La2Ag4ZnIn3 (Amm2)

La2Ag4ZnIn3 was built from LaAg2Zn2 (I4/mmm) by replacing 75% of the Zn by In in an ordered pattern.

We optimised the atoms and lattice with plane-wave PBEsol, keeping the symmetry. For comparison we relaxed it with the hybrid HSE06, the machine-learned potential PET-OMAD-S and r2SCAN.

Computing times, on virtual CPUs of a shared AMD EPYC server
Method | k-points | One run
PBEsol | 8×8×8 | 2.4 min on 1 CPU
r2SCAN | 8×8×8 | 75 s on 2 CPUs
HSE06 | 8×8×8 | 82 s on 16 CPUs
PET-OMAD-S | n/a | under 1 s on 1 CPU
One run is the wall time to compute the 10-atom cell from scratch, at fixed geometry with those k-points, plus any analysis of its bands, orbitals and charges, which differs between methods.

HSE06 tends to make a metal's bands too wide and its moments too large, so a GGA is often nearer to measurement. The density of states is a broadened average over interpolated bands, and can be 20% or more from the value at the Fermi level itself. A review of the runs doubts the volume per atom, density of states and formation energy from HSE06, as this method may have relaxed the cell to another structure than the given one.

The crystal is orthorhombic, Amm2 (No. 38), with a = 6.575 Å, b = 6.686 Å, c = 10.440 Å. Its sites are In 2a (0, 0, 0.6331), 2b (1/2, 0, 0.1123), 2b (1/2, 0, 0.8496); Zn 2a (0, 0, 0.3921); Ag 8f (0.233, 0.220, 0.2546); La 2a (0, 0, 0.9921), 2b (1/2, 0, 0.5023).

Property | PBEsol | HSE06 | PET-OMAD-S | r2SCAN
Formation energy (eV/atom) | −0.295 | −0.347 | −0.280 | −0.345
Volume per atom (Å³) | 22.95 | 24.05 | 23.05 | 23.72
Bulk modulus (GPa) | n/a | n/a | n/a | 72
Density of states within 0.4 eV of E_F (states/eV per atom) | 0.68 | 0.49 | n/a | 0.63
Shear modulus (GPa) | n/a | n/a | n/a | 17
Debye temperature from elasticity (K) | n/a | n/a | n/a | 171

It has no band gap in PBEsol, and the states at the Fermi level are mainly La d and In p. It has none in HSE06 either.

At 0 K, PBEsol finds no imaginary vibration at the zone centre, though PET-OMAD-S finds a vibration that is very soft or unstable.